Computed properties of NiAlCl6 (C2/m)

NiAlCl6 was modelled from CoAlCl6 (C2) by rearranging the Al and Co atoms into a pattern of space group C2/m, then replacing Co by Ni.

The geometry is from r2SCAN+rVV10 (VASP, 500 eV cutoff) under symmetry constraints. Single-point runs followed with the hybrid HSE06 (VASP). Values from rev-vdW-DF2 (VASP) follow a separate relaxation.

Computing times, on virtual CPUs of a shared Intel Xeon server
Method | k-points | One run
r2SCAN+rVV10 (VASP) | 6×4×4 | 15 min on 16 CPUs
rev-vdW-DF2 (VASP) | 6×4×4 | 3.3 min on 16 CPUs
HSE06 (VASP) | 3×3×3 | 48 min on 16 CPUs
One run is the wall time to compute the 16-atom cell from scratch, at fixed geometry with those k-points, plus any analysis of its bands, orbitals and charges, which differs between methods.

Bulk NiAlCl6 was computed with parallel spins. At its relaxed geometry under rev-vdW-DF2, one antiparallel start ends about 20 meV per magnetic atom higher, and no other order was tried. That test may not hold for r2SCAN+rVV10, which finds much larger moments.

The crystal is monoclinic (C2/m). Its primitive cell in POSCAR format:
NiAlCl6
1.0
5.7813 0 0.1351
-1.0921 -5.1403 -5.7467
-1.0921 5.1403 -5.7467
Al Ni Cl
2 2 12
Direct
0.5 0.169 0.831
0.5 0.4978 0.5022
0 0.6682 0.3318
0 0.9986 0.0014
0.103 0.7181 0.0512
0.6023 0.2172 0.5504
0.3977 0.4496 0.7828
0.897 0.9488 0.2819
0.8648 0.6283 0.6054
0.3587 0.1203 0.1025
0.6413 0.8975 0.8797
0.1352 0.3946 0.3717
0.1352 0.0385 0.7278
0.6413 0.5465 0.2307
0.3587 0.7693 0.4535
0.8648 0.2722 0.9615

Method | Band gap (eV) | Formation energy (eV/atom) | Spin moment per atom (μB) | Volume per atom (Å³)
r2SCAN+rVV10 | 0.10 | −1.318 | 0.12 | 21.25
HSE06 | 0.98 | n/a | 0.12 | n/a
rev-vdW-DF2 | 0.00 | −1.178 | 0.12 | 21.33

The r2SCAN+rVV10 gap is so narrow that the bands may be crossed or inverted. PBEsol+DMFT in the program w2dynamics has no result, as its self-consistent loop didn't settle.